Computed properties of Sc2V2IrCu (P4/mmm)

Sc2V2IrCu was modelled from Sc2V2NiAg (P4/mmm; itself made from Ti4AgCu by substitution) by replacing Ag by Cu, then replacing Ni by Pt, then replacing Pt by Ir.

How was it computed?
We optimised the atoms and lattice with plane-wave PBEsol in GPAW, keeping the symmetry. We then ran r2SCAN+rVV10 (VASP) on the result. For comparison we relaxed it with the machine-learned potential SevenNet-l3i5.

Computing times, on virtual CPUs of a shared server
Method | k-points | One run
PBEsol (GPAW) | 13×13×4 | 2 min on 4 CPUs
r2SCAN+rVV10 (VASP) | 13×13×4 | not given
SevenNet-l3i5 | n/a | under 1 s on 1 CPU
One run is the wall time to compute the 6-atom cell from scratch, at fixed geometry with those k-points, plus any analysis of its bands, orbitals and charges, which differs between methods.

The density of states is a broadened average over interpolated bands, and can be 20% or more from the value at the Fermi level itself.

What does the calculation predict?
Property | PBEsol | SevenNet-l3i5 | r2SCAN+rVV10
Formation energy (eV/atom) | −0.156 | −0.169 | n/a
Volume per atom (Å³) | 15.61 | 16.36 | n/a
Bulk modulus (GPa) | n/a | 113 | n/a
Density of states at E_F (states/eV per atom) | 0.82 | n/a | 0.69

It has no band gap in PBEsol.

What is known of its stability?
At 0 K, SevenNet-l3i5 finds it unstable, with imaginary vibration in a supercell of 24 atoms (down to 34i cm⁻¹).

Where are the atoms?
The crystal is tetragonal (P4/mmm). Its primitive cell in JSON:
{"lattice_angstrom": [[2.9928, 0.0, 0.0], [0.0, 2.9928, 0.0], [0.0, 0.0, 10.4592]], "species": ["Sc", "Sc", "V", "V", "Ir", "Cu"], "fractional": [[0.5, 0.5, 0.1739], [0.5, 0.5, 0.8261], [0.0, 0.0, 0.6462], [0.0, 0.0, 0.3538], [0.5, 0.5, 0.5], [0.0, 0.0, 0.0]]}